Relaxed structures: NaAgTl2F6

In NaAgTl2F6, one F atom in 18 (2-fold site) was replaced by O, Cl or Br. All runs used one cell of 30 atoms, in which the atoms and the lattice relaxed.

O substituting for F (2-fold site) in NaAgTl2F6 (R3), 1 in 18, spin-polarized, relaxed in HSE06:
30
Lattice="2.9883 5.3559 0.0346 -6.0626 0.0696 -0.0209 0.0294 0.3477 15.9973" pbc="T T T"
F -2.021 0.229 1.043
F -2.306 3.519 1.044
F -4.922 1.656 1.051
Tl -3.06 1.802 2.103
Ag -0.004 3.638 2.392
F -1.435 2.146 3.513
F -3.472 0.271 3.614
F -4.12 3.015 3.59
Tl 2.913 5.331 4.282
Na -2.992 1.865 5.409
F -1.889 3.627 6.349
F 0.893 1.859 6.495
O 1.244 5.382 6.47
Tl 0.069 3.876 7.251
Ag -0.085 0.169 7.657
F -1.226 5.299 8.632
F -0.527 2.538 8.8
F 1.728 4.2 8.963
Tl -3.038 2.082 9.679
Na 0.02 3.892 10.653
F 0.916 1.981 11.642
F -1.877 0.282 11.658
F -2.051 4.088 11.656
Tl 0.031 0.292 12.636
Ag -2.999 2.168 13.145
F -4.411 0.481 14.093
F -0.881 1.641 14.123
F -3.738 4.234 14.115
Tl -0.043 3.876 15.208
Na -3.057 5.738 15.958

O substituting for F (2-fold site) in NaAgTl2F6 (R3), 1 in 18, spin-polarized, relaxed in PBEsol:
30
Lattice="2.9677 5.3171 0.0366 -5.9813 0.0469 -0.0162 0.0189 0.3584 15.7159" pbc="T T T"
F -2.014 0.181 1.012
F -4.905 1.639 1.042
F -2.253 3.487 1.029
Tl -3.029 1.768 2.102
Ag -0.015 3.604 2.274
F -1.378 2.146 3.496
F -3.4 0.209 3.615
F -4.113 2.983 3.585
Tl 2.891 5.266 4.207
Na -2.939 1.836 5.349
F -1.889 3.643 6.217
O 1.295 5.359 6.314
F 0.917 1.813 6.354
Tl 0.102 3.843 7.086
Ag -0.04 0.175 7.539
F -0.526 2.487 8.638
F -1.153 5.265 8.551
F 1.745 4.159 8.818
Tl -2.968 2.068 9.553
Na 0.005 3.892 10.435
F -1.913 0.323 11.429
F 0.927 2.001 11.404
F -2.05 4.007 11.421
Tl 0.016 0.311 12.406
Ag -2.981 2.158 12.843
F -4.321 0.472 13.863
F -0.898 1.68 13.892
F -3.705 4.176 13.893
Tl -0.043 3.844 14.996
Na 2.965 5.637 15.698

O substituting for F (2-fold site) in NaAgTl2F6 (R3), 1 in 18, spin-polarized, relaxed in r2SCAN:
30
Lattice="2.9885 5.333 0.0316 -5.9878 0.0272 -0.0095 0.003 0.3547 15.5556" pbc="T T T"
F -1.983 0.207 1.022
F -2.295 3.503 1.043
F -4.912 1.576 1.067
Tl -3.032 1.765 2.102
Ag -0.018 3.615 2.244
F -1.409 2.202 3.509
F -3.336 0.202 3.625
F -4.149 2.937 3.588
Tl -3.071 5.319 4.07
Na -2.934 1.836 5.303
F -1.889 3.613 6.205
O 1.311 5.371 6.241
F -5.021 1.835 6.278
Tl 0.133 3.833 6.991
Ag 2.952 5.498 7.512
F -0.45 2.447 8.539
F -1.127 5.182 8.504
F 1.717 4.204 8.762
Tl -2.96 2.054 9.357
Na -0.01 3.903 10.301
F -1.962 0.302 11.323
F 0.896 2.017 11.27
F -2.044 4.004 11.299
Tl -0.009 0.316 12.239
Ag -3.015 2.156 12.734
F -4.375 0.47 13.725
F -0.916 1.661 13.744
F -3.695 4.197 13.755
Tl -0.049 3.85 14.791
Na 2.963 5.655 15.513

Cl substituting for F (2-fold site) in NaAgTl2F6 (R3), 1 in 18, relaxed in HSE06:
30
Lattice="3.199 5.515 -0.209 -6.2308 -0.0758 0.0522 -0.1549 -0.2599 16.1164" pbc="T T T"
F -2.021 0.266 0.944
F -4.936 1.756 0.898
F -2.137 3.612 0.87
Tl -3.028 1.919 1.871
Ag 0.037 3.814 2.306
F -1.406 2.189 3.323
F -4.07 3.241 3.289
F -3.654 0.461 3.404
Tl 0.083 0.183 4.195
Na -3.296 2.074 5.153
F 0.93 1.861 6.19
Cl 1.006 5.276 6.264
F -1.969 3.386 6.372
Tl -0.092 3.306 7.411
Ag -3.183 5.031 7.971
F -0.74 1.826 8.864
F 1.528 3.429 8.903
F -1.075 4.63 8.9
Tl -3.184 1.426 9.914
Na -0.069 3.325 10.702
F 1.16 5.107 11.631
F -2.156 3.494 11.703
F 0.779 1.397 11.758
Tl -3.143 5.16 12.626
Ag -3.242 1.525 13.287
F -3.803 3.693 14.144
F -1.067 1.099 14.206
F -4.693 -0.128 14.271
Tl -0.024 3.412 15.069
Na -6.332 -0.264 16.102

Cl substituting for F (2-fold site) in NaAgTl2F6 (R3), 1 in 18, relaxed in PBEsol:
30
Lattice="3.1751 5.4283 -0.1938 -6.1542 -0.0921 0.0544 -0.1615 -0.2148 15.9137" pbc="T T T"
F -1.994 0.176 0.934
F -4.9 1.705 0.907
F -2.066 3.55 0.851
Tl -2.971 1.861 1.876
Ag 0.062 3.728 2.131
F -1.325 2.162 3.305
F -4.041 3.195 3.28
F -3.566 0.386 3.415
Tl -6.034 0.057 4.196
Na -3.257 2.029 5.12
F 0.92 1.765 6.144
F -1.933 3.424 6.218
Cl 1.094 5.217 6.183
Tl -0.087 3.278 7.324
Ag -3.131 4.991 7.823
F -0.782 1.836 8.814
F 1.527 3.429 8.838
F -1.106 4.642 8.795
Tl -3.161 1.435 9.846
Na -0.086 3.311 10.584
F 1.09 5.075 11.511
F 0.795 1.431 11.6
F -2.154 3.405 11.56
Tl -3.112 5.101 12.495
Ag -3.219 1.524 13.004
F -3.775 3.617 14.01
F -4.611 -0.099 14.115
F -1.092 1.16 14.055
Tl -0.015 3.39 14.939
Na -6.26 -0.243 15.906

Cl substituting for F (2-fold site) in NaAgTl2F6 (R3), 1 in 18, relaxed in r2SCAN:
30
Lattice="3.1731 5.4303 -0.1911 -6.1956 -0.0666 0.0273 -0.093 -0.2545 15.6996" pbc="T T T"
F -2.117 3.605 0.829
F -1.979 0.224 0.925
F -4.955 1.728 0.875
Tl -3.013 1.897 1.813
Ag 0.042 3.74 2.127
F -4.112 3.184 3.232
F -3.583 0.416 3.341
F -1.424 2.234 3.301
Tl 0.088 0.184 3.955
Na -3.268 2.031 5.028
F 0.934 1.725 6.048
Cl 1.059 5.22 6.055
F -1.969 3.37 6.206
Tl -0.061 3.257 7.202
Ag -3.102 4.994 7.733
F -0.684 1.789 8.699
F 1.573 3.417 8.694
F -1.045 4.564 8.725
Tl -3.13 1.425 9.624
Na -0.027 3.28 10.429
F 0.839 1.418 11.445
F -2.083 3.392 11.409
F 1.15 5.017 11.355
Tl -3.087 5.09 12.28
Ag -3.166 1.506 12.838
F -3.709 3.618 13.815
F -4.607 -0.077 13.915
F -1.043 1.09 13.878
Tl 0.029 3.375 14.647
Na -6.233 -0.246 15.66

Br substituting for F (2-fold site) in NaAgTl2F6 (R3), 1 in 18, relaxed in HSE06:
30
Lattice="3.1905 5.5378 -0.2589 -6.2337 -0.0647 0.0379 -0.1155 -0.4278 16.2185" pbc="T T T"
F -2.177 3.715 0.817
F -2.017 0.362 0.937
F -4.953 1.826 0.851
Tl -3.051 2.017 1.826
Ag 0.012 3.932 2.236
F -4.127 3.319 3.233
F -1.444 2.339 3.281
F -3.654 0.559 3.375
Tl 0.031 0.302 4.04
Na -3.372 2.161 5.116
F 0.918 1.701 6.172
Br 1.023 5.15 6.215
F -1.974 3.143 6.507
Tl -0.066 3.105 7.489
Ag -3.141 4.85 8.005
F -0.663 1.631 8.961
F 1.573 3.24 8.966
F -1.046 4.445 8.983
Tl -3.14 1.247 9.962
Na -0.017 3.165 10.77
F 1.214 4.97 11.666
F -2.108 3.348 11.782
F -5.394 1.177 11.888
Tl -3.1 5.04 12.65
Ag -3.194 1.407 13.351
F -3.779 3.596 14.186
F -4.644 -0.255 14.348
F -1.017 0.972 14.273
Tl 0.002 3.305 15.108
Na -0.07 -0.299 16.124

Br substituting for F (2-fold site) in NaAgTl2F6 (R3), 1 in 18, relaxed in PBEsol:
30
Lattice="3.1722 5.444 -0.2405 -6.1604 -0.0859 0.0311 -0.0996 -0.3843 16.0263" pbc="T T T"
F -2.095 3.622 0.781
F -1.983 0.24 0.927
F -4.912 1.747 0.857
Tl -2.986 1.937 1.823
Ag 0.054 3.823 2.041
F -1.344 2.295 3.247
F -4.082 3.262 3.21
F -3.555 0.469 3.384
Tl 0.078 0.266 3.989
Na -3.329 2.115 5.076
F 0.912 1.63 6.109
Br 1.119 5.12 6.151
F -1.937 3.191 6.374
Tl -0.05 3.092 7.407
Ag -3.086 4.811 7.89
F -0.686 1.654 8.922
F 1.587 3.248 8.909
F -1.065 4.464 8.895
Tl -3.101 1.264 9.897
Na -0.02 3.154 10.662
F -2.098 3.246 11.63
F 1.156 4.942 11.559
F -5.293 1.193 11.737
Tl -3.053 4.967 12.519
Ag -3.155 1.386 13.073
F -3.735 3.499 14.047
F -1.023 1.023 14.139
F -4.548 -0.251 14.189
Tl 0.037 3.263 14.993
Na -0.047 -0.281 15.932

Br substituting for F (2-fold site) in NaAgTl2F6 (R3), 1 in 18, relaxed in r2SCAN:
30
Lattice="3.1493 5.4369 -0.2403 -6.1951 -0.041 0.0038 -0.0267 -0.4344 15.8241" pbc="T T T"
F -4.984 1.8 0.827
F -2.169 3.708 0.765
F -1.965 0.337 0.923
Tl -3.048 2.001 1.768
Ag 0.008 3.845 2.04
F -4.184 3.27 3.166
F -3.599 0.514 3.304
F -1.491 2.408 3.274
Tl 0.02 0.326 3.777
Na -3.344 2.121 4.987
F 0.909 1.56 6.012
Br 1.059 5.08 6.011
F -1.989 3.065 6.413
Tl -0.025 3.041 7.299
Ag -3.049 4.813 7.774
F -0.565 1.572 8.825
F 1.632 3.222 8.772
F -1.007 4.361 8.829
Tl -3.061 1.251 9.665
Na 0.052 3.107 10.52
F 1.219 4.877 11.397
F -2.013 3.23 11.496
F -5.257 1.215 11.561
Tl -3.021 4.958 12.301
Ag -3.08 1.373 12.917
F -3.682 3.509 13.851
F -4.525 -0.22 13.999
F -0.953 0.954 13.957
Tl 0.069 3.249 14.718
Na 0.019 -0.308 15.716
